Relaxed structures: Cd2In3AlO8

In Cd2In3AlO8, one In atom in 6 was replaced by Ge, Sn or Pb. All runs used one cell of 28 atoms, in which the atoms and the lattice relaxed.

Ge substituting for In in Cd2In3AlO8 (R-3m), 1 in 6, relaxed in r2SCAN:
{"group": "C2/m", "cell": {"a": 10.995, "b": 6.458, "c": 10.776, "beta": 111.15}, "sites": [["Al", "4i", 0.243, 0, 0.7488], ["Cd", "4i", 0.0563, 0.5, 0.6776], ["Cd", "4i", 0.0644, 0, 0.1838], ["Ge", "2c", 0, 0, 0.5], ["In", "2b", 0, 0.5, 0], ["In", "4e", 0.25, 0.25, 0], ["In", "4f", 0.25, 0.25, 0.5], ["O", "4i", 0.1152, 0, 0.4002], ["O", "4i", 0.1289, 0.5, 0.8917], ["O", "4i", 0.1464, 0, 0.8668], ["O", "4i", 0.1561, 0.5, 0.3687], ["O", "8j", 0.1209, 0.1982, 0.6173], ["O", "8j", 0.1458, 0.2891, 0.1369]]}

Ge substituting for In in Cd2In3AlO8 (R-3m), 1 in 6, relaxed in PBEsol:
{"group": "C2/m", "cell": {"a": 10.992, "b": 6.445, "c": 10.781, "beta": 111.03}, "sites": [["Al", "4i", 0.2434, 0, 0.749], ["Cd", "4i", 0.0563, 0.5, 0.678], ["Cd", "4i", 0.064, 0, 0.1838], ["Ge", "2c", 0, 0, 0.5], ["In", "2b", 0, 0.5, 0], ["In", "4e", 0.25, 0.25, 0], ["In", "4f", 0.25, 0.25, 0.5], ["O", "4i", 0.1156, 0, 0.3995], ["O", "4i", 0.1288, 0.5, 0.8912], ["O", "4i", 0.146, 0, 0.8668], ["O", "4i", 0.1553, 0.5, 0.3686], ["O", "8j", 0.1213, 0.1995, 0.6179], ["O", "8j", 0.1453, 0.2882, 0.1369]]}

Ge substituting for In in Cd2In3AlO8 (R-3m), 1 in 6, relaxed in r2SCAN+rVV10:
{"group": "C2/m", "cell": {"a": 10.963, "b": 6.442, "c": 10.738, "beta": 111.21}, "sites": [["Al", "4i", 0.243, 0, 0.7488], ["Cd", "4i", 0.0565, 0.5, 0.6769], ["Cd", "4i", 0.0644, 0, 0.1832], ["Ge", "2c", 0, 0, 0.5], ["In", "2b", 0, 0.5, 0], ["In", "4e", 0.25, 0.25, 0], ["In", "4f", 0.25, 0.25, 0.5], ["O", "4i", 0.115, 0, 0.3998], ["O", "4i", 0.1287, 0.5, 0.8913], ["O", "4i", 0.1462, 0, 0.8667], ["O", "4i", 0.1558, 0.5, 0.3685], ["O", "8j", 0.121, 0.1983, 0.6174], ["O", "8j", 0.1458, 0.289, 0.137]]}

Sn substituting for In in Cd2In3AlO8 (R-3m), 1 in 6, relaxed in r2SCAN:
{"group": "C2/m", "cell": {"a": 11.169, "b": 6.469, "c": 10.819, "beta": 110.52}, "sites": [["Al", "4i", 0.25, 0, 0.7525], ["Cd", "4i", 0.0564, 0.5, 0.6817], ["Cd", "4i", 0.06, 0, 0.1787], ["In", "2b", 0, 0.5, 0], ["In", "4e", 0.25, 0.25, 0], ["In", "4f", 0.25, 0.25, 0.5], ["O", "4i", 0.1245, 0, 0.3949], ["O", "4i", 0.1305, 0.5, 0.8938], ["O", "4i", 0.1491, 0, 0.867], ["O", "4i", 0.1542, 0.5, 0.369], ["O", "8j", 0.1322, 0.2067, 0.6255], ["O", "8j", 0.1425, 0.2896, 0.1338], ["Sn", "2c", 0, 0, 0.5]]}

Sn substituting for In in Cd2In3AlO8 (R-3m), 1 in 6, relaxed in PBEsol:
{"group": "C2/m", "cell": {"a": 11.158, "b": 6.457, "c": 10.827, "beta": 110.45}, "sites": [["Al", "4i", 0.2499, 0.5, 0.2475], ["Cd", "4i", 0.0565, 0.5, 0.6821], ["Cd", "4i", 0.0598, 0, 0.1788], ["In", "2b", 0, 0.5, 0], ["In", "4e", 0.25, 0.25, 0], ["In", "4f", 0.25, 0.25, 0.5], ["O", "4i", 0.1248, 0, 0.3942], ["O", "4i", 0.1303, 0.5, 0.8933], ["O", "4i", 0.1485, 0, 0.867], ["O", "4i", 0.1534, 0.5, 0.3689], ["O", "8j", 0.1325, 0.2079, 0.6261], ["O", "8j", 0.1421, 0.2886, 0.1338], ["Sn", "2c", 0, 0, 0.5]]}

Sn substituting for In in Cd2In3AlO8 (R-3m), 1 in 6, relaxed in r2SCAN+rVV10:
{"group": "C2/m", "cell": {"a": 11.14, "b": 6.451, "c": 10.779, "beta": 110.57}, "sites": [["Al", "4i", 0.2499, 0, 0.7524], ["Cd", "4i", 0.0564, 0.5, 0.681], ["Cd", "4i", 0.0597, 0, 0.178], ["In", "2b", 0, 0.5, 0], ["In", "4e", 0.25, 0.25, 0], ["In", "4f", 0.25, 0.25, 0.5], ["O", "4i", 0.1243, 0, 0.3944], ["O", "4i", 0.1303, 0.5, 0.8934], ["O", "4i", 0.1489, 0, 0.8669], ["O", "4i", 0.154, 0.5, 0.3689], ["O", "8j", 0.1324, 0.2069, 0.6257], ["O", "8j", 0.1425, 0.2894, 0.1339], ["Sn", "2c", 0, 0, 0.5]]}

Pb substituting for In in Cd2In3AlO8 (R-3m), 1 in 6, relaxed in r2SCAN:
{"group": "C2/m", "cell": {"a": 11.245, "b": 6.448, "c": 10.867, "beta": 109.54}, "sites": [["Al", "4i", 0.2447, 0.5, 0.2466], ["Cd", "4i", 0.0584, 0, 0.1799], ["Cd", "4i", 0.0613, 0.5, 0.6856], ["In", "2b", 0, 0.5, 0], ["In", "4e", 0.25, 0.25, 0], ["In", "4f", 0.25, 0.25, 0.5], ["O", "4i", 0.1326, 0.5, 0.8956], ["O", "4i", 0.1375, 0, 0.3909], ["O", "4i", 0.1475, 0.5, 0.3694], ["O", "4i", 0.1504, 0, 0.8692], ["O", "8j", 0.1383, 0.2898, 0.1302], ["O", "8j", 0.1474, 0.2143, 0.6373], ["Pb", "2c", 0, 0, 0.5]]}

Pb substituting for In in Cd2In3AlO8 (R-3m), 1 in 6, relaxed in PBEsol:
{"group": "C2/m", "cell": {"a": 11.226, "b": 6.444, "c": 10.872, "beta": 109.64}, "sites": [["Al", "4i", 0.2452, 0.5, 0.2465], ["Cd", "4i", 0.0584, 0, 0.1793], ["Cd", "4i", 0.0605, 0.5, 0.6856], ["In", "2b", 0, 0.5, 0], ["In", "4e", 0.25, 0.25, 0], ["In", "4f", 0.25, 0.25, 0.5], ["O", "4i", 0.1322, 0.5, 0.895], ["O", "4i", 0.1361, 0, 0.3904], ["O", "4i", 0.1479, 0.5, 0.3691], ["O", "4i", 0.1497, 0, 0.8686], ["O", "8j", 0.1386, 0.2889, 0.1307], ["O", "8j", 0.1456, 0.2148, 0.6363], ["Pb", "2c", 0, 0, 0.5]]}

Pb substituting for In in Cd2In3AlO8 (R-3m), 1 in 6, relaxed in r2SCAN+rVV10:
{"group": "C2/m", "cell": {"a": 11.213, "b": 6.43, "c": 10.823, "beta": 109.53}, "sites": [["Al", "4i", 0.2447, 0.5, 0.2466], ["Cd", "4i", 0.0579, 0, 0.1791], ["Cd", "4i", 0.0608, 0.5, 0.6848], ["In", "2b", 0, 0.5, 0], ["In", "4e", 0.25, 0.25, 0], ["In", "4f", 0.25, 0.25, 0.5], ["O", "4i", 0.1325, 0.5, 0.8952], ["O", "4i", 0.1373, 0, 0.3904], ["O", "4i", 0.1475, 0.5, 0.3693], ["O", "4i", 0.1503, 0, 0.869], ["O", "8j", 0.1382, 0.2896, 0.1304], ["O", "8j", 0.1472, 0.2143, 0.6374], ["Pb", "2c", 0, 0, 0.5]]}
